Relaxed structures: K2PtC6N6

In K2PtC6N6, every K atom was replaced by Na, Rb or Cs. Each began in the structure of K2PtC6N6, and the atoms and the lattice relaxed within its symmetry.

K2PtC6N6 (P-31m), relaxed in PBEsol (VASP):
{"group": "P-31m", "cell": {"a": 7.381, "c": 6.742}, "sites": [["C", "6k", 0, 0.2202, 0.3267], ["K", "2c", "1/3", "2/3", 0], ["N", "6k", 0, 0.3464, 0.2225], ["Pt", "1b", 0, 0, 0.5]]}

K2PtC6N6 (P-31m), relaxed in r2SCAN (VASP):
{"group": "P-31m", "cell": {"a": 7.416, "c": 6.696}, "sites": [["C", "6k", 0, 0.2209, 0.3258], ["K", "2c", "1/3", "2/3", 0], ["N", "6k", 0, 0.3474, 0.2235], ["Pt", "1b", 0, 0, 0.5]]}

Na2PtC6N6 (P-31m), relaxed in r2SCAN (VASP):
{"group": "P-31m", "cell": {"a": 6.572, "c": 6.735}, "sites": [["C", "6k", 0, 0.2461, 0.3233], ["N", "6k", 0, 0.3823, 0.2136], ["Na", "2c", "1/3", "2/3", 0], ["Pt", "1b", 0, 0, 0.5]]}

Na2PtC6N6 (P-31m), relaxed in r2SCAN-L (VASP):
{"group": "P-31m", "cell": {"a": 6.538, "c": 6.712}, "sites": [["C", "6k", 0, 0.2486, 0.3228], ["N", "6k", 0, 0.3865, 0.2133], ["Na", "2c", "1/3", "2/3", 0], ["Pt", "1b", 0, 0, 0.5]]}

Rb2PtC6N6 (P-31m), relaxed in r2SCAN (VASP):
{"group": "P-31m", "cell": {"a": 7.837, "c": 6.611}, "sites": [["C", "6k", 0, 0.2099, 0.3249], ["N", "6k", 0, 0.3315, 0.2244], ["Pt", "1b", 0, 0, 0.5], ["Rb", "2c", "1/3", "2/3", 0]]}

Cs2PtC6N6 (P-31m), relaxed in r2SCAN (VASP):
{"group": "P-31m", "cell": {"a": 8.308, "c": 6.562}, "sites": [["C", "6k", 0, 0.1988, 0.3248], ["Cs", "2c", "1/3", "2/3", 0], ["N", "6k", 0, 0.3152, 0.2266], ["Pt", "1b", 0, 0, 0.5]]}

Rb2PtC6N6 (P-31m), held on the lattice of K2PtC6N6, relaxed in PBEsol (VASP):
{"group": "P-31m", "cell": {"a": 7.381, "c": 6.742}, "sites": [["C", "6k", 0, 0.2221, 0.3317], ["N", "6k", 0, 0.3532, 0.2352], ["Pt", "1b", 0, 0, 0.5], ["Rb", "2c", "1/3", "2/3", 0]]}

Rb2PtC6N6 (P-31m), held on the lattice of K2PtC6N6, relaxed in r2SCAN (VASP):
{"group": "P-31m", "cell": {"a": 7.413, "c": 6.699}, "sites": [["C", "6k", 0, 0.2233, 0.3319], ["N", "6k", 0, 0.3557, 0.2396], ["Pt", "1b", 0, 0, 0.5], ["Rb", "2c", "1/3", "2/3", 0]]}
